Relaxed structures: VO2

In VO2, one O atom in 16 was replaced by N or Cl. All runs used one cell of 24 atoms, in which the atoms and the lattice relaxed.

N substituting for O in VO2 (P42/mnm), 1 in 16, relaxed in LDA (VASP):
{"group": "Imm2", "cell": {"a": 6.408, "b": 10.951, "c": 6.404}, "sites": [["N", "2a", 0, 0, 0.7028], ["O", "2a", 0, 0, 0.3009], ["O", "2b", 0, 0.5, 0.2987], ["O", "2b", 0, 0.5, 0.7009], ["O", "4d", 0, 0.2508, 0.702], ["O", "4d", 0, 0.2543, 0.2973], ["O", "8e", 0.2014, 0.125, 0.0039], ["O", "8e", 0.2019, 0.3744, 0.9977], ["V", "2a", 0, 0, 0.9928], ["V", "2b", 0, 0.5, 0.995], ["V", "4d", 0, 0.1197, 0.5034], ["V", "4d", 0, 0.2501, 0.0008], ["V", "4d", 0, 0.3725, 0.4979]]}

Cl substituting for O in VO2 (P42/mnm), 1 in 16, relaxed in LDA (VASP):
{"group": "Imm2", "cell": {"a": 6.312, "b": 11.118, "c": 6.642}, "sites": [["Cl", "2b", 0, 0.5, 0.287], ["O", "2a", 0, 0, 0.295], ["O", "2a", 0, 0, 0.7135], ["O", "2b", 0, 0.5, 0.6771], ["O", "4d", 0, 0.238, 0.715], ["O", "4d", 0, 0.249, 0.2974], ["O", "8e", 0.1994, 0.3754, 0.9873], ["O", "8e", 0.2068, 0.1246, 0.0131], ["V", "2a", 0, 0, 0.0072], ["V", "2b", 0, 0.5, 0.9381], ["V", "4d", 0, 0.1137, 0.5034], ["V", "4d", 0, 0.2442, 0.0094], ["V", "4d", 0, 0.3454, 0.5151]]}
